Relaxed structures: VB3

In VB3, a fraction x of the V atoms was replaced by Mn. Every composition used one cell of 8 atoms with 2 of these sites, and the atoms and the lattice relaxed.

VB3 (C2/m), relaxed in PBEsol:
{"group": "C2/m", "cell": {"a": 7.565, "b": 2.929, "c": 5.871, "beta": 110.69}, "sites": [["B", "4i", 0.0372, 0.5, 0.8763], ["B", "4i", 0.0551, 0, 0.7151], ["B", "4i", 0.1903, 0, 0.5258], ["V", "4i", 0.1917, 0, 0.1664]]}

VB3 (C2/m), relaxed in HSEsol:
{"group": "C2/m", "cell": {"a": 7.512, "b": 2.916, "c": 5.84, "beta": 110.67}, "sites": [["B", "4i", 0.0376, 0.5, 0.8771], ["B", "4i", 0.055, 0, 0.7151], ["B", "4i", 0.1907, 0, 0.5265], ["V", "4i", 0.1916, 0, 0.1666]]}

VB3 (C2/m), relaxed in HSE06:
{"group": "C2/m", "cell": {"a": 7.543, "b": 2.927, "c": 5.865, "beta": 110.47}, "sites": [["B", "4i", 0.0377, 0.5, 0.8771], ["B", "4i", 0.0547, 0, 0.7148], ["B", "4i", 0.1905, 0, 0.5263], ["V", "4i", 0.1916, 0, 0.167]]}

MnVB6 (Cm), spin-polarized, relaxed in PBEsol:
{"group": "Cm", "cell": {"a": 7.38, "b": 2.961, "c": 5.798, "beta": 111.25}, "sites": [["B", "2a", 0.034, 0.5, 0.8729], ["B", "2a", 0.0586, 0, 0.7192], ["B", "2a", 0.195, 0, 0.5323], ["B", "2a", 0.307, 0.5, 0.4719], ["B", "2a", 0.4449, 0.5, 0.2874], ["B", "2a", 0.4638, 0, 0.1267], ["Mn", "2a", 0.3075, 0.5, 0.8248], ["V", "2a", 0.1893, 0, 0.1649]]}

MnVB6 (Cm), spin-polarized, relaxed in HSEsol:
{"group": "Cm", "cell": {"a": 7.452, "b": 2.935, "c": 5.807, "beta": 110.94}, "sites": [["B", "2a", 0.0378, 0.5, 0.8763], ["B", "2a", 0.0549, 0, 0.7186], ["B", "2a", 0.1923, 0, 0.5301], ["B", "2a", 0.3054, 0.5, 0.4691], ["B", "2a", 0.4463, 0.5, 0.2886], ["B", "2a", 0.4647, 0, 0.1255], ["Mn", "2a", 0.3061, 0.5, 0.8253], ["V", "2a", 0.1926, 0, 0.1666]]}

MnVB6 (Cm), spin-polarized, relaxed in HSE06:
{"group": "Cm", "cell": {"a": 7.523, "b": 2.949, "c": 5.836, "beta": 110.64}, "sites": [["B", "2a", 0.0385, 0.5, 0.8762], ["B", "2a", 0.0536, 0, 0.7177], ["B", "2a", 0.1917, 0, 0.5291], ["B", "2a", 0.3049, 0.5, 0.4688], ["B", "2a", 0.4469, 0.5, 0.2896], ["B", "2a", 0.4652, 0, 0.1258], ["Mn", "2a", 0.3059, 0.5, 0.8258], ["V", "2a", 0.1933, 0, 0.1671]]}

MnB3 (C2/m), spin-polarized, relaxed in r2SCAN:
{"group": "C2/m", "cell": {"a": 7.305, "b": 2.94, "c": 5.926, "beta": 110.83}, "sites": [["B", "4i", 0.0418, 0.5, 0.885], ["B", "4i", 0.0632, 0, 0.7298], ["B", "4i", 0.187, 0, 0.5286], ["Mn", "4i", 0.195, 0, 0.1877]]}

MnB3 (C2/m), spin-polarized, relaxed in PBEsol:
{"group": "C2/m", "cell": {"a": 7.216, "b": 2.928, "c": 5.892, "beta": 111.5}, "sites": [["B", "4i", 0.0402, 0.5, 0.8822], ["B", "4i", 0.0631, 0, 0.727], ["B", "4i", 0.1877, 0, 0.5289], ["Mn", "4i", 0.1964, 0, 0.1888]]}

MnB3 (C2/m), spin-polarized, relaxed in HSEsol:
{"group": "C2/m", "cell": {"a": 7.271, "b": 2.927, "c": 5.882, "beta": 111.31}, "sites": [["B", "4i", 0.0421, 0.5, 0.8853], ["B", "4i", 0.0626, 0, 0.73], ["B", "4i", 0.1877, 0, 0.5294], ["Mn", "4i", 0.1942, 0, 0.1848]]}
